Relaxed structures from a DFT study of interstitial O in AlN (P63mc)

They can include metastable forms and reference structures, such as a clean host or a free molecule. Learned potentials proposed many of the starting structures, and made any amorphous part.

A periodic cell (Al32N32O, charge -2), relaxed in r2SCAN:
65
Lattice="7.7677 2.6908 -4.9791 -1.5535 8.0724 -4.9791 7.7677 2.6908 4.9791" pbc="T T T"
N 4.516 9.772 -7.91
N 7.917 9.784 -7.913
Al 6.218 9.021 -7.496
N 7.777 6.238 -5.556
N 4.628 6.3 -5.564
N 6.228 8.957 -5.571
N 10.916 11.675 -5.555
N 9.374 8.94 -5.508
N 3.086 8.952 -5.51
Al 9.319 7.143 -4.953
Al 6.225 7.154 -5.003
Al 4.663 9.855 -5.021
Al 7.79 9.854 -5.013
Al 10.902 9.885 -4.953
Al 7.762 4.354 -4.907
Al -0.123 7.246 -4.903
Al 3.07 7.172 -4.94
Al 12.534 12.623 -4.909
O 7.752 2.693 -4.169
N 4.684 4.472 -3.086
N 10.869 4.487 -3.061
N 6.214 7.187 -3.117
N 9.322 7.207 -3.055
N 12.393 7.197 -3.112
N 10.848 9.849 -3.055
N 4.648 9.88 -3.119
N 7.757 9.872 -3.109
N 13.978 9.874 -3.062
N 1.587 4.454 -3.045
N 3.152 7.163 -3.045
N 7.78 4.652 -2.934
Al 6.28 3.549 -2.535
Al 0.004 3.574 -2.473
Al 3.14 3.556 -2.489
Al 9.285 3.562 -2.512
Al 4.706 6.268 -2.488
Al 10.859 6.286 -2.482
Al 3.123 8.973 -2.473
Al 6.197 8.971 -2.531
Al 9.291 8.987 -2.457
Al 12.416 8.981 -2.482
Al 1.646 6.227 -2.414
Al 7.764 6.378 -2.425
Al 10.784 11.612 -2.423
N 1.646 0.956 -0.687
N 13.872 6.343 -0.692
N 6.209 8.858 -0.69
N 3.124 3.586 -0.587
N 6.221 3.584 -0.601
N 9.341 3.583 -0.589
N 4.67 6.266 -0.587
N 10.841 6.297 -0.585
N 9.274 8.996 -0.553
N 7.773 6.305 -0.533
Al 3.111 1.801 0.015
Al 4.668 4.481 -0.018
Al 7.779 4.489 -0.041
Al 10.899 4.488 -0.022
Al 6.211 7.17 0.014
Al 9.305 7.209 0.038
Al 12.401 7.192 -0.016
N 7.75 4.491 1.86
N 10.863 4.48 1.864
Al 6.185 3.606 2.446
Al 9.309 3.602 2.45

A periodic cell (Al32N32O), relaxed in r2SCAN:
65
Lattice="7.7677 2.6908 -4.9791 -1.5535 8.0724 -4.9791 7.7677 2.6908 4.9791" pbc="T T T"
N 7.813 9.87 -8.037
N 4.544 9.956 -7.521
Al 3.003 8.951 -7.354
Al 6.266 8.969 -7.414
N 4.676 6.297 -5.571
N 7.804 6.27 -5.562
N 9.369 8.982 -5.562
N 10.862 11.678 -5.643
N 3.075 8.975 -5.468
N 6.279 8.961 -5.496
Al 12.497 12.548 -5.461
Al 4.681 4.499 -4.985
Al 7.764 4.473 -4.977
Al 3.122 7.17 -4.959
Al 6.247 7.156 -4.99
Al 9.339 7.192 -4.976
Al 4.684 9.88 -5.007
Al 7.825 9.89 -4.987
Al 10.905 9.915 -4.979
O 12.982 12.294 -3.798
N 1.575 4.5 -3.076
N 4.667 4.524 -3.077
N 7.763 4.481 -3.069
N 10.85 4.524 -3.071
N 6.238 7.144 -3.112
N 3.127 7.178 -3.077
N 9.332 7.196 -3.076
N 12.405 7.221 -3.073
N 4.679 9.883 -3.055
N 7.831 9.904 -3.111
N 10.894 9.911 -3.073
N 14.021 9.872 -3.061
Al 6.298 8.949 -2.627
Al 3.076 8.975 -2.564
Al 0.034 3.599 -2.478
Al 3.125 3.605 -2.49
Al 9.324 3.59 -2.483
Al 1.589 6.284 -2.477
Al 4.678 6.313 -2.483
Al 7.791 6.289 -2.486
Al 10.878 6.305 -2.472
Al 9.347 8.984 -2.486
Al 12.449 9.009 -2.485
Al 6.2 3.721 -2.37
N 6.339 8.926 -0.778
N 13.984 6.325 -0.668
N 1.555 0.897 -0.58
N 3.124 3.606 -0.59
N 9.338 3.607 -0.591
N 4.684 6.319 -0.582
N 7.796 6.291 -0.588
N 10.892 6.296 -0.576
N 9.35 8.981 -0.589
N 6.218 3.653 -0.486
Al 3.081 1.824 0.027
Al 4.646 4.534 0.025
Al 7.805 4.517 0.02
Al 10.897 4.502 -0.004
Al 6.247 7.214 -0.004
Al 9.34 7.193 0.005
Al 7.776 9.86 -0.001
N 7.799 4.51 1.902
N 10.865 4.501 1.903
Al 6.218 3.655 2.413
Al 9.322 3.598 2.498

A periodic cell (Al32N32O, charge +2), relaxed in r2SCAN:
65
Lattice="7.7677 2.6908 -4.9791 -1.5535 8.0724 -4.9791 7.7677 2.6908 4.9791" pbc="T T T"
O 7.275 9.631 -8.489
N 4.57 9.877 -8.078
N 8.225 10.151 -7.671
Al 5.953 8.848 -7.446
N 4.636 6.291 -5.578
N 7.751 6.285 -5.574
N 3.081 8.981 -5.572
N 6.204 8.992 -5.604
N 10.832 11.67 -5.586
N 9.325 8.969 -5.487
Al 4.643 4.502 -4.981
Al 7.743 4.49 -4.985
Al 9.299 7.143 -4.959
Al 3.085 7.189 -5.002
Al 6.198 7.17 -5.002
Al 4.624 9.898 -4.995
Al 7.748 9.887 -4.966
Al 10.89 9.899 -4.958
Al 12.379 12.573 -5.008
N 1.54 4.507 -3.069
N 4.642 4.494 -3.082
N 7.751 4.502 -3.073
N 10.891 4.553 -3.091
N 3.156 7.201 -3.096
N 6.204 7.184 -3.119
N 9.303 7.177 -3.07
N 12.41 7.182 -3.095
N 13.931 9.831 -3.093
N 4.634 9.894 -3.109
N 10.86 9.881 -3.073
N 7.737 9.88 -3.044
Al 6.153 8.963 -2.562
Al -0.024 3.608 -2.486
Al 3.101 3.583 -2.493
Al 6.191 3.597 -2.495
Al 4.696 6.276 -2.497
Al 7.736 6.313 -2.492
Al 10.88 6.336 -2.48
Al 12.391 8.941 -2.493
Al 3.103 8.998 -2.501
Al 9.319 8.968 -2.523
Al 10.805 11.667 -2.487
Al 9.332 3.87 -2.374
Al 1.787 6.186 -2.369
N 6.115 8.939 -0.677
N 1.528 0.913 -0.61
N 3.082 3.592 -0.597
N 6.19 3.603 -0.603
N 4.634 6.281 -0.606
N 7.744 6.303 -0.593
N 10.85 6.303 -0.584
N 13.96 6.289 -0.593
N 9.3 8.984 -0.611
N 9.294 3.635 -0.516
Al 7.692 9.852 -0.364
Al 3.082 1.803 -0.016
Al 4.632 4.489 -0.012
Al 7.701 4.524 0.017
Al 10.878 4.525 0.021
Al 6.178 7.17 -0.018
Al 9.294 7.2 0
N 7.731 4.516 1.899
N 10.838 4.499 1.902
Al 6.19 3.605 2.484
Al 9.279 3.633 2.458

A periodic cell (Al32N32O, charge -1, atomic moments summing to 0.8 μB), relaxed in r2SCAN:
65
Lattice="7.7677 2.6908 -4.9791 -1.5535 8.0724 -4.9791 7.7677 2.6908 4.9791" pbc="T T T"
N 7.738 9.873 -8.08
Al 3.229 8.995 -7.466
Al 6.15 8.991 -7.466
N 4.684 10.165 -7.141
N 10.811 11.671 -5.744
N 4.692 6.279 -5.567
N 7.817 6.269 -5.551
N 9.371 8.992 -5.577
N 3.067 8.936 -5.503
N 6.305 8.929 -5.5
Al 12.454 12.478 -5.328
Al 4.684 9.905 -5.14
Al 4.693 4.49 -4.984
Al 7.788 4.48 -4.983
Al 3.121 7.164 -4.991
Al 6.255 7.158 -4.983
Al 9.348 7.204 -4.98
Al 7.816 9.881 -4.999
Al 10.906 9.95 -4.951
O 12.473 11.628 -3.797
N 1.596 4.493 -3.065
N 10.834 4.526 -3.108
N 4.674 4.562 -3.083
N 7.791 4.552 -3.084
N 3.098 7.175 -3.108
N 6.229 7.166 -3.095
N 9.339 7.202 -3.081
N 4.676 9.89 -3.137
N 7.831 9.906 -3.117
N 12.426 7.196 -3.043
N 10.863 9.844 -3.039
N 14.057 9.827 -3.034
Al 3.081 8.988 -2.634
Al 6.268 8.987 -2.635
Al 0.058 3.591 -2.459
Al 3.165 3.603 -2.493
Al 9.307 3.598 -2.498
Al 1.552 6.296 -2.494
Al 4.652 6.346 -2.48
Al 7.796 6.333 -2.476
Al 10.877 6.298 -2.479
Al 9.334 8.979 -2.476
Al 12.455 8.99 -2.483
Al 6.233 3.853 -2.355
N 6.326 8.973 -0.769
N 1.574 0.91 -0.602
N 3.142 3.616 -0.593
N 9.327 3.613 -0.599
N 4.673 6.344 -0.579
N 7.793 6.325 -0.577
N 10.891 6.301 -0.581
N 14.006 6.265 -0.609
N 9.338 8.967 -0.583
N 6.232 3.771 -0.434
Al 3.112 1.814 -0.012
Al 10.904 4.498 -0.037
Al 9.342 7.197 0.018
Al 6.222 7.25 0.032
Al 7.785 9.877 -0.032
Al 4.641 4.568 0.052
Al 7.827 4.556 0.052
N 7.844 4.499 1.935
N 10.964 4.5 1.873
Al 6.248 3.612 2.426
Al 9.401 3.601 2.482

A periodic cell (Al32N32O, charge +1, atomic moments summing to 0.7 μB), relaxed in r2SCAN:
65
Lattice="7.7677 2.6908 -4.9791 -1.5535 8.0724 -4.9791 7.7677 2.6908 4.9791" pbc="T T T"
O 5.18 9.6 -8.547
N 7.869 9.878 -8.074
Al 6.468 8.852 -7.463
N 4.686 6.293 -5.578
N 7.797 6.282 -5.569
N 6.225 8.992 -5.608
N 9.357 8.984 -5.569
N 10.893 11.681 -5.596
N 3.081 8.969 -5.485
Al 12.516 12.535 -5.337
Al 4.681 4.5 -4.985
Al 7.774 4.485 -4.978
Al 3.135 7.162 -4.962
Al 6.237 7.172 -5
Al 9.345 7.19 -4.988
Al 4.661 9.894 -4.994
Al 7.808 9.892 -5
Al 10.902 9.902 -4.978
N 1.572 4.502 -3.081
N 7.774 4.49 -3.074
N 10.868 4.517 -3.066
N 4.637 4.568 -3.081
N 3.138 7.204 -3.078
N 6.249 7.17 -3.114
N 9.349 7.187 -3.093
N 12.42 7.207 -3.065
N 14.046 9.816 -3.094
N 4.689 9.877 -3.062
N 7.814 9.881 -3.115
N 10.897 9.898 -3.075
N 5.796 2.062 -2.7
Al 6.284 8.957 -2.572
Al 0.057 3.562 -2.484
Al 3.117 3.61 -2.491
Al 9.336 3.594 -2.488
Al 1.629 6.284 -2.484
Al 4.678 6.346 -2.485
Al 7.811 6.301 -2.502
Al 10.887 6.299 -2.471
Al 3.095 8.988 -2.531
Al 9.347 8.961 -2.503
Al 12.455 8.995 -2.488
Al 6.188 3.847 -2.366
Al 10.66 11.594 -2.367
N 6.328 8.932 -0.701
N 1.562 0.901 -0.585
N 3.131 3.602 -0.594
N 9.345 3.602 -0.598
N 4.686 6.311 -0.584
N 7.811 6.28 -0.607
N 10.901 6.292 -0.576
N 13.996 6.295 -0.618
N 9.366 8.974 -0.607
N 6.225 3.652 -0.504
Al 3.085 1.828 0.032
Al 4.645 4.529 0.033
Al 7.816 4.51 0.017
Al 10.897 4.501 -0.006
Al 6.263 7.173 -0.024
Al 9.348 7.189 -0.003
Al 7.819 9.868 -0.024
N 7.782 4.486 1.901
N 10.814 4.505 1.898
Al 6.216 3.63 2.449
Al 9.293 3.581 2.494

A periodic cell (Al32N32O, charge +2, atomic moments summing to 1.5 μB), relaxed in r2SCAN:
65
Lattice="7.7677 2.6908 -4.9791 -1.5535 8.0724 -4.9791 7.7677 2.6908 4.9791" pbc="T T T"
N 4.674 9.84 -8.06
N 7.725 9.86 -8.06
Al 6.183 8.933 -7.468
N 4.763 6.218 -5.662
N 7.813 6.257 -5.586
N 6.23 8.946 -5.571
N 3.128 8.957 -5.584
N 9.309 8.947 -5.492
N 10.89 11.682 -5.492
Al 3.189 7.127 -5.372
Al 7.801 4.466 -4.983
Al 6.268 7.148 -5.006
Al 9.354 7.121 -4.961
Al 4.678 9.845 -4.981
Al 10.893 9.856 -4.958
Al 12.493 12.554 -4.961
Al 7.743 9.878 -4.942
O 3.58 6.902 -3.517
N 4.715 4.42 -3.099
N 1.576 4.482 -3.072
N 7.783 4.475 -3.083
N 10.859 4.522 -3.081
N 12.463 7.142 -3.106
N 6.296 7.159 -3.099
N 9.352 7.173 -3.08
N 4.673 9.848 -3.074
N 14.029 9.85 -3.107
N 7.773 9.865 -3.064
N 10.904 9.848 -3.037
N 2.691 7.415 -2.678
Al 12.501 8.926 -2.557
Al 6.266 3.536 -2.486
Al 3.135 3.581 -2.483
Al 9.322 3.586 -2.484
Al 4.934 6.119 -2.46
Al 7.837 6.258 -2.488
Al 10.891 6.32 -2.485
Al 6.235 8.948 -2.488
Al 9.31 8.95 -2.52
Al 10.883 11.677 -2.52
Al 1.292 6.145 -2.35
Al 3.092 9.263 -2.349
N 1.584 0.877 -0.577
N 3.137 3.576 -0.596
N 6.24 3.565 -0.594
N 9.346 3.573 -0.593
N 14.025 6.249 -0.607
N 4.673 6.272 -0.622
N 7.801 6.262 -0.595
N 10.9 6.275 -0.587
N 6.24 8.95 -0.602
N 9.343 8.956 -0.605
Al 3.126 1.783 -0.011
Al 4.686 4.45 -0.012
Al 7.79 4.468 -0.01
Al 10.854 4.495 0.038
Al 12.479 7.14 -0.028
Al 6.26 7.172 -0.013
Al 9.345 7.172 0.001
Al 7.788 9.852 -0.011
N 7.801 4.463 1.883
N 10.879 4.484 1.915
Al 6.265 3.592 2.479
Al 9.338 3.579 2.51
Al 7.79 6.229 2.478

A periodic cell (Al32N32O, charge +1, atomic moments summing to 0.7 μB), relaxed in r2SCAN:
65
Lattice="7.7677 2.6908 -4.9791 -1.5535 8.0724 -4.9791 7.7677 2.6908 4.9791" pbc="T T T"
N 4.651 9.866 -8.045
N 7.729 9.885 -8.018
Al 3.113 8.981 -7.454
Al 6.191 8.979 -7.424
N 7.757 6.288 -5.567
N 3.111 8.96 -5.559
N 9.3 8.972 -5.576
N 4.652 6.281 -5.55
N 6.204 8.968 -5.532
N 10.865 11.65 -5.544
Al 9.377 7.143 -5.308
Al 4.663 4.498 -4.976
Al 7.762 4.506 -4.951
Al 6.202 7.18 -4.954
Al 4.652 9.866 -4.955
Al 7.753 9.867 -4.957
Al 12.414 12.558 -4.96
Al -0.046 7.207 -4.918
Al 3.117 7.188 -4.936
Al 10.843 9.852 -4.949
O 9.822 6.938 -3.546
N 10.903 4.429 -3.069
N 4.668 4.486 -3.092
N 3.087 7.167 -3.055
N 6.124 7.177 -3.052
N 12.496 7.169 -3.069
N 4.65 9.867 -3.054
N 7.713 9.937 -3.053
N 1.544 4.484 -3.039
N 7.754 4.504 -3.048
N 10.84 9.859 -3.045
N 13.942 9.885 -3.041
N 8.851 7.444 -2.688
Al 3.141 3.567 -2.54
Al 6.202 3.567 -2.477
Al 9.312 3.601 -2.457
Al 11.092 6.152 -2.467
Al 1.524 6.309 -2.501
Al 4.598 6.263 -2.461
Al 3.128 8.932 -2.458
Al 6.191 8.976 -2.459
Al 12.409 8.961 -2.459
Al 7.515 6.193 -2.341
Al 9.254 9.224 -2.333
N 3.18 3.54 -0.678
N 1.543 0.916 -0.563
N 6.221 3.581 -0.583
N 9.31 3.59 -0.57
N 4.632 6.272 -0.558
N 10.847 6.29 -0.617
N 13.984 6.282 -0.568
N 6.202 8.972 -0.562
N 7.707 6.266 -0.491
N 9.297 9.02 -0.486
Al 3.118 1.781 0.001
Al 4.674 4.474 0.001
Al 7.758 4.462 0.044
Al 10.857 4.469 0.005
Al 9.289 7.189 0.017
Al 6.161 7.191 0.057
N 7.762 4.5 1.925
N 10.874 4.475 1.89
Al 6.254 3.581 2.522
Al 9.302 3.644 2.514
Al 7.722 6.284 2.482

A periodic cell (Al32N32O, charge +1, atomic moments summing to 0.7 μB), relaxed in r2SCAN:
65
Lattice="7.7677 2.6908 -4.9791 -1.5535 8.0724 -4.9791 7.7677 2.6908 4.9791" pbc="T T T"
N 4.673 9.889 -8.077
N 7.792 9.885 -8.098
Al 6.216 8.982 -7.506
N 4.681 6.298 -5.585
N 7.755 6.371 -5.59
N 3.109 8.992 -5.581
N 6.208 8.998 -5.625
N 9.366 8.983 -5.617
N 10.926 11.67 -5.58
Al 7.792 9.832 -5.078
Al 4.673 4.506 -4.995
Al 3.124 7.184 -4.999
Al 6.202 7.237 -5
Al 9.349 7.208 -5.005
Al 4.69 9.889 -4.994
Al 10.903 9.883 -4.996
Al 12.464 12.576 -4.99
Al 7.601 4.684 -4.868
N 7.794 9.777 -3.211
N 1.578 4.494 -3.091
N 4.679 4.499 -3.104
N 3.135 7.195 -3.107
N 6.227 7.182 -3.106
N 9.354 7.167 -3.107
N 12.466 7.199 -3.083
N 4.696 9.887 -3.095
N 10.896 9.881 -3.093
N 14.003 9.881 -3.104
N 7.753 4.523 -3.021
N 10.941 4.517 -3.029
Al 0.023 3.606 -2.511
Al 3.133 3.605 -2.507
Al 6.207 3.596 -2.481
Al 9.347 3.619 -2.525
Al 1.599 6.29 -2.518
Al 4.681 6.288 -2.513
Al 7.788 6.328 -2.482
Al 10.914 6.319 -2.483
Al 3.167 8.97 -2.485
Al 6.239 8.967 -2.529
Al 9.354 8.96 -2.536
Al 12.453 8.991 -2.501
Al 10.889 11.673 -2.513
N 7.82 11.15 -1.031
N 6.219 3.601 -0.593
N 9.349 3.592 -0.597
N 3.166 3.665 -0.608
N 4.678 6.296 -0.616
N 7.794 6.298 -0.596
N 10.919 6.28 -0.603
N 14.031 6.309 -0.598
N 6.206 8.925 -0.623
N 9.392 8.901 -0.627
O 1.567 1.503 -0.204
Al 7.774 4.502 -0.056
Al 10.932 4.494 -0.056
Al 4.701 4.541 -0.003
Al 9.371 7.134 -0.003
Al 6.216 7.151 -0.015
Al 7.802 9.607 0.011
Al 3.311 1.974 0.101
N 10.909 4.503 1.849
N 7.793 4.505 1.856
Al 9.355 3.529 2.134
Al 6.256 3.607 2.471

A periodic cell (Al78N78O, charge -2), relaxed in r2SCAN:
157
Lattice="10.8748 2.6908 4.9791 6.2141 5.3816 -9.9581 -1.5535 8.0724 9.9581" pbc="T T T"
O 6.202 5.379 -9.163
Al 7.728 6.258 -7.484
N 4.651 6.285 -5.558
N 7.771 6.284 -5.553
N 10.88 6.28 -5.554
Al 4.641 4.482 -5.01
Al 6.21 7.192 -5.009
Al 9.315 7.178 -4.979
Al 12.448 7.178 -4.967
N 4.651 4.486 -3.089
N 7.76 4.488 -3.089
N 6.205 7.183 -3.089
N 9.304 7.187 -3.074
N 12.382 7.172 -3.065
N 10.87 9.869 -3.063
N 13.981 9.86 -3.081
N 7.769 9.885 -3.05
N 15.389 7.094 -2.923
Al 3.104 3.583 -2.489
Al 6.204 3.589 -2.507
Al 4.659 6.277 -2.501
Al 7.751 6.283 -2.506
Al 10.844 6.286 -2.481
Al 15.581 8.942 -2.516
Al 6.209 8.973 -2.489
Al 9.314 8.977 -2.468
Al 12.434 8.964 -2.481
Al 13.893 6.238 -2.429
N 1.66 0.959 -0.674
N 4.657 11.535 -0.679
N 3.12 3.606 -0.586
N 6.209 3.585 -0.602
N 4.663 6.278 -0.592
N 7.763 6.281 -0.602
N 10.853 6.282 -0.585
N 6.225 8.948 -0.586
N 9.314 8.973 -0.57
N 12.417 8.966 -0.575
N 10.865 11.662 -0.572
N 13.969 11.659 -0.588
N 13.928 6.261 -0.536
N 7.735 11.682 -0.549
Al 3.128 1.806 -0.005
Al 1.539 4.455 0.014
Al 4.662 4.488 0.003
Al 7.756 4.489 -0.019
Al 10.865 4.485 -0.005
Al 3.104 7.161 0.007
Al 6.215 7.172 0.004
Al 9.308 7.175 0.013
Al 12.399 7.173 0.032
Al 4.662 9.842 -0.011
Al 7.753 9.889 0.018
Al 10.868 9.869 0.017
Al 13.98 9.861 0.002
Al 9.295 12.56 0.025
Al 12.422 12.56 0.014
Al 6.088 12.629 0.087
N 3.107 1.794 1.905
N 1.565 4.523 1.914
N 4.652 4.489 1.906
N 7.736 4.499 1.862
N 10.871 4.476 1.876
N 3.114 7.189 1.906
N 6.208 7.181 1.906
N 9.324 7.155 1.913
N 12.409 7.167 1.927
N 7.796 9.835 1.922
N 4.664 9.88 1.897
N 10.88 9.862 1.919
N 13.971 9.861 1.907
N 15.525 12.536 1.882
N 9.363 12.551 1.925
N 12.442 12.565 1.913
N 0.003 1.954 2.056
N 6.354 12.482 2.058
Al 3.093 3.586 2.497
Al 6.208 3.592 2.497
Al 9.296 3.599 2.467
Al 10.869 6.24 2.534
Al 1.564 6.3 2.498
Al 4.658 6.283 2.499
Al 7.759 6.275 2.498
Al 9.335 8.942 2.507
Al 3.112 8.991 2.489
Al 6.213 8.985 2.493
Al 12.428 8.958 2.509
Al 4.658 11.719 2.465
Al 10.902 11.662 2.509
Al 13.985 11.657 2.502
Al 9.318 14.349 2.501
Al 12.449 14.366 2.529
Al 7.849 11.616 2.554
N 9.205 3.651 4.295
N 0.001 3.64 4.442
N 3.093 3.597 4.402
N 6.18 3.594 4.396
N 10.87 6.232 4.424
N 1.556 6.293 4.395
N 4.649 6.284 4.401
N 7.745 6.3 4.397
N 3.106 8.973 4.39
N 6.211 8.976 4.398
N 9.331 8.95 4.406
N 12.425 8.953 4.405
N 13.972 11.632 4.399
N 4.655 11.662 4.401
N 10.893 11.659 4.409
N 12.457 14.369 4.421
N 7.813 11.635 4.451
Al 6.223 12.553 4.948
Al 1.553 4.508 5.012
Al 4.646 4.487 4.993
Al 7.74 4.496 4.97
Al 9.331 7.144 4.997
Al 3.1 7.186 4.995
Al 6.203 7.185 4.988
Al 7.777 9.847 4.999
Al 1.547 9.858 4.988
Al 4.657 9.879 4.977
Al 10.878 9.86 4.99
Al 9.343 12.561 5.003
Al 12.447 12.578 4.997
Al 10.871 4.341 5.063
Al 14.096 15.316 5.06
N -0.006 7.174 6.863
N 3.098 7.177 6.896
N 6.204 7.172 6.889
N 9.302 7.203 6.897
N 1.573 9.868 6.863
N 4.658 9.862 6.879
N 7.755 9.864 6.893
N 10.866 9.862 6.889
N 12.403 12.531 6.897
N 9.316 12.562 6.899
Al 1.528 6.299 7.519
Al 4.651 6.279 7.488
Al 7.768 6.267 7.471
Al 10.876 6.37 7.528
Al 0.012 8.976 7.456
Al 3.105 8.972 7.485
Al 6.205 8.966 7.476
Al 9.306 8.979 7.477
Al 10.862 11.648 7.478
Al 7.753 11.664 7.457
N 3.135 8.972 9.383
N 6.213 8.967 9.37
N 9.313 8.975 9.369
N 7.758 11.663 9.355
N 10.865 11.654 9.37
Al 9.305 7.18 9.966
Al 4.67 9.869 9.973
Al 7.761 9.872 9.954
Al 10.869 9.865 9.964
N 7.764 9.87 11.834
N 4.667 9.869 11.873
Al 9.314 8.952 12.432

A periodic cell (Al78N78O), relaxed in r2SCAN:
157
Lattice="10.8748 2.6908 4.9791 6.2141 5.3816 -9.9581 -1.5535 8.0724 9.9581" pbc="T T T"
Al 7.759 6.264 -7.457
N 7.763 6.275 -5.553
N 10.872 6.282 -5.565
N 4.648 6.333 -5.47
Al 4.667 4.484 -5
Al 9.317 7.178 -4.975
Al 12.431 7.177 -4.981
Al 7.785 4.482 -4.949
Al 6.225 7.189 -4.941
N 4.657 4.487 -3.081
N 7.774 4.49 -3.051
N 6.22 7.177 -3.054
N 9.309 7.182 -3.075
N 12.401 7.175 -3.077
N 7.765 9.87 -3.078
N 10.874 9.866 -3.073
N 13.969 9.885 -3.08
Al 3.108 3.589 -2.488
Al 6.205 3.593 -2.494
Al 4.657 6.278 -2.488
Al 7.766 6.284 -2.473
Al 10.85 6.287 -2.483
N 15.396 7.254 -2.539
Al 6.217 8.967 -2.478
Al 9.317 8.974 -2.482
Al 12.425 8.97 -2.475
Al 13.863 6.245 -2.369
Al 15.504 9.087 -2.367
N 4.766 11.6 -0.776
N 1.537 0.883 -0.584
N 3.102 3.583 -0.584
N 6.206 3.591 -0.593
N 4.657 6.283 -0.583
N 7.767 6.282 -0.579
N 10.864 6.286 -0.583
N 6.218 8.966 -0.581
N 9.319 8.969 -0.581
N 12.424 8.971 -0.57
N 7.778 11.661 -0.585
N 10.872 11.659 -0.586
N 13.97 11.66 -0.597
N 13.931 6.267 -0.492
Al 3.093 1.787 0.003
Al 1.553 4.482 0.002
Al 4.653 4.488 -0.001
Al 7.755 4.49 -0.012
Al 10.883 4.492 -0.007
Al 3.11 7.19 0.005
Al 6.211 7.178 0.005
Al 9.313 7.178 0.014
Al 4.674 9.887 0.003
Al 7.766 9.869 0.009
Al 10.867 9.869 0.012
Al 13.959 9.884 0.05
Al 6.205 12.536 0.002
Al 9.321 12.555 0.012
Al 12.423 12.552 -0.004
Al 12.4 7.186 0.052
N -0.022 1.781 1.912
N 3.091 1.793 1.905
N 1.554 4.485 1.898
N 4.653 4.488 1.901
N 7.751 4.494 1.883
N 10.888 4.497 1.887
N 3.108 7.189 1.905
N 6.213 7.173 1.906
N 9.319 7.174 1.914
N 12.415 7.187 1.941
N 4.678 9.857 1.92
N 7.772 9.864 1.911
N 10.87 9.867 1.914
N 13.965 9.873 1.938
N 6.239 12.547 1.921
N 12.425 12.545 1.89
N 15.54 12.517 1.852
N 9.33 12.557 1.912
Al 9.318 3.636 2.43
Al 12.381 14.333 2.433
Al 3.103 3.587 2.493
Al 6.205 3.592 2.485
Al 1.562 6.279 2.481
Al 4.657 6.282 2.493
Al 7.76 6.282 2.495
Al 10.871 6.28 2.511
Al 3.117 8.984 2.502
Al 6.22 8.963 2.503
Al 9.32 8.969 2.503
Al 12.419 8.977 2.521
Al 4.694 11.644 2.547
Al 7.781 11.658 2.507
Al 10.875 11.658 2.504
Al 13.985 11.668 2.497
Al 9.307 14.353 2.491
N 9.311 3.612 4.318
N 12.402 14.348 4.324
N 0.012 3.586 4.38
N 3.107 3.589 4.393
N 6.213 3.587 4.388
N 1.564 6.278 4.375
N 4.662 6.277 4.394
N 7.767 6.274 4.396
N 10.87 6.267 4.409
N 3.107 8.976 4.405
N 6.223 8.962 4.404
N 9.326 8.967 4.404
N 12.427 8.975 4.414
N 7.782 11.657 4.408
N 10.885 11.666 4.407
N 13.988 11.681 4.397
N 4.702 11.639 4.455
Al 14.034 15.218 4.52
Al 1.556 4.49 4.979
Al 4.66 4.484 4.984
Al 7.77 4.475 4.975
Al 10.858 4.464 4.987
Al 3.11 7.176 4.981
Al 6.214 7.172 4.986
Al 9.32 7.172 4.988
Al 1.549 9.855 5.018
Al 4.672 9.855 5.008
Al 7.771 9.864 4.992
Al 10.875 9.87 4.993
Al 9.326 12.562 4.988
Al 12.44 12.58 4.986
O 14.518 14.962 6.166
N 0.034 7.189 6.829
N 3.111 7.175 6.88
N 6.206 7.182 6.886
N 9.319 7.176 6.892
N 1.552 9.858 6.907
N 4.657 9.86 6.905
N 7.766 9.867 6.895
N 10.874 9.87 6.893
N 9.32 12.562 6.891
N 12.43 12.581 6.89
Al 1.56 6.282 7.471
Al 4.657 6.277 7.473
Al 7.752 6.291 7.467
Al 10.883 6.279 7.464
Al -0.001 8.961 7.473
Al 3.104 8.963 7.484
Al 6.21 8.972 7.481
Al 9.319 8.971 7.476
Al 7.768 11.661 7.483
Al 10.877 11.664 7.467
N 3.098 8.964 9.378
N 6.213 8.972 9.386
N 9.321 8.969 9.381
N 7.769 11.658 9.387
N 10.878 11.666 9.359
Al 9.323 7.154 9.93
Al 4.645 9.873 9.946
Al 10.895 9.873 9.929
Al 7.766 9.867 9.967
N 4.638 9.876 11.841
N 7.77 9.864 11.894
Al 9.389 8.928 12.325
